Relaxed structures: InSb

The amount of Gd in InSb was varied, by putting it in place of one In atom in cells of 32, 16 and 8 atoms. In each cell the atoms and the lattice relaxed.

InSb (F-43m), relaxed in rev-vdW-DF2+U (VASP):
{"group": "F-43m", "cell": {"a": 6.589}, "sites": [["In", "4a", 0, 0, 0], ["Sb", "4c", 0.25, 0.25, 0.25]]}

InSb (F-43m), relaxed in r2SCAN0 (our DFT code):
{"group": "F-43m", "cell": {"a": 6.466}, "sites": [["In", "4a", 0, 0, 0], ["Sb", "4c", 0.25, 0.25, 0.25]]}

Gd substituting for In in InSb (F-43m), 6.25% Gd, spin-polarized, relaxed in PBEsol (our DFT code):
{"group": "I-43m", "cell": {"a": 13.11}, "sites": [["Gd", "2a", 0, 0, 0], ["In", "6b", 0, 0, 0.5], ["In", "24g", 0.0014, 0.2526, 0.2526], ["Sb", "8c", 0.1313, 0.1313, 0.1313], ["Sb", "24g", 0.1234, 0.1234, 0.6262]]}

Gd substituting for In in InSb (F-43m), 6.25% Gd, spin-polarized, relaxed in r2SCAN (our DFT code):
{"group": "I-43m", "cell": {"a": 13.172}, "sites": [["Gd", "2a", 0, 0, 0], ["In", "6b", 0, 0, 0.5], ["In", "24g", 0.0013, 0.2526, 0.2526], ["Sb", "8c", 0.1314, 0.1314, 0.1314], ["Sb", "24g", 0.1235, 0.1235, 0.626]]}

Gd substituting for In in InSb (F-43m), 12.5% Gd, spin-polarized, relaxed in PBEsol (our DFT code):
{"group": "F-43m", "cell": {"a": 13.175}, "sites": [["Gd", "4a", 0, 0, 0], ["In", "4b", 0, 0, 0.5], ["In", "24g", 0.0004, 0.25, 0.25], ["Sb", "16e", 0.1251, 0.1251, 0.6251], ["Sb", "16e", 0.1293, 0.1293, 0.1293]]}

Gd substituting for In in InSb (F-43m), 12.5% Gd, spin-polarized, relaxed in r2SCAN (our DFT code):
{"group": "F-43m", "cell": {"a": 13.251}, "sites": [["Gd", "4a", 0, 0, 0], ["In", "4b", 0, 0, 0.5], ["In", "24g", 0.0006, 0.25, 0.25], ["Sb", "16e", 0.1251, 0.1251, 0.6251], ["Sb", "16e", 0.1294, 0.1294, 0.1294]]}

Gd substituting for In in InSb (F-43m), 12.5% Gd, spin-polarized, relaxed in r2SCAN0 (our DFT code):
{"group": "F-43m", "cell": {"a": 13.13}, "sites": [["Gd", "4a", 0, 0, 0], ["In", "4b", 0, 0, 0.5], ["In", "24g", 0.0004, 0.25, 0.25], ["Sb", "16e", 0.125, 0.125, 0.625], ["Sb", "16e", 0.13, 0.13, 0.13]]}

Gd substituting for In in InSb (F-43m), 25% Gd, spin-polarized, relaxed in PBEsol (our DFT code):
{"group": "P-43m", "cell": {"a": 6.642}, "sites": [["Gd", "1a", 0, 0, 0], ["In", "3c", 0, 0.5, 0.5], ["Sb", "4e", 0.2586, 0.2586, 0.7414]]}

Gd substituting for In in InSb (F-43m), 25% Gd, spin-polarized, relaxed in rev-vdW-DF2+U (VASP):
{"group": "P-43m", "cell": {"a": 6.711}, "sites": [["Gd", "1a", 0, 0, 0], ["In", "3c", 0, 0.5, 0.5], ["Sb", "4e", 0.2581, 0.2581, 0.7419]]}

Gd substituting for In in InSb (F-43m), 25% Gd, spin-polarized, relaxed in r2SCAN (our DFT code):
{"group": "P-43m", "cell": {"a": 6.69}, "sites": [["Gd", "1a", 0, 0, 0], ["In", "3c", 0, 0.5, 0.5], ["Sb", "4e", 0.2589, 0.2589, 0.7411]]}

Gd substituting for In in InSb (F-43m), 25% Gd, spin-polarized, relaxed in r2SCAN0 (our DFT code):
{"group": "P-43m", "cell": {"a": 6.649}, "sites": [["Gd", "1a", 0, 0, 0], ["In", "3c", 0, 0.5, 0.5], ["Sb", "4e", 0.2604, 0.2604, 0.7396]]}
